Rb2PdF3Br (Amm2)

The starting structure is a calculated one, made by putting other elements into a structure from the Materials Project or the Crystallography Open Database and relaxing it with the learned potential PET-OMat.

HSE06: hybrid DFT, gave the structure
r2SCAN: meta-GGA DFT, relaxed for itself
r2SCAN+SOC: meta-GGA DFT, relaxed for itself

Computing times, on virtual CPUs of a shared AMD EPYC server
Method | k-points | One run
HSE06 | 7×4×4 | 67 s on 2 CPUs
r2SCAN | 7×4×4 | 42 s on 1 CPU
r2SCAN+SOC | 7×4×4 | 74 s on 1 CPU
r2SCAN0 | 4×3×3 | 1.9 min on 1 CPU
One run is the wall time to compute the 7-atom cell from scratch, at fixed geometry with those k-points, plus any analysis of its bands, orbitals and charges, which differs between methods. Semilocal runs correct the energies, forces and stresses of r2SCAN0 for a coarse k-mesh, and a single run's time leaves them out.

The formation energy's elemental references include the Br2 molecule.

data_Rb2PdF3Br
_symmetry_space_group_name_H-M 'Amm2'
_symmetry_Int_Tables_number 38
_cell_length_a 3.911
_cell_length_b 10.334
_cell_length_c 8.245
_cell_angle_alpha 90
_cell_angle_beta 90
_cell_angle_gamma 90
loop_
_atom_site_label
_atom_site_fract_x
_atom_site_fract_y
_atom_site_fract_z
F1 0.5 0 0.0387
F2 0.5 0.1901 0.2751
Br1 0.5 0 0.5738
Rb1 0 0.2904 0.4986
Pd1 0.5 0 0.2827

Rb has 6 F at 2.88 to 3.01 Å; Pd has 1 Br at 2.40 and 3 F at 1.97 to 2.01 Å.

Property | HSE06 | r2SCAN | r2SCAN+SOC
Band gap (eV) | 3.16 | 1.68 | 1.65
Formation energy (eV/atom) | −2.077 | −2.154 | −2.154
Volume per atom (Å³) | 23.80 | 22.57 | 22.57

In HSE06 the gap is direct. r2SCAN0 typically makes a semiconductor's gap 0.7 eV too wide. The hybrid r2SCAN0 in a DFT program disagrees on the band gap, giving 4.06 eV. PBEsol+DMFT in the program w2dynamics has no result, as its Monte Carlo chains stayed in different states.

At 0 K, HSE06 finds no imaginary vibration at the zone centre.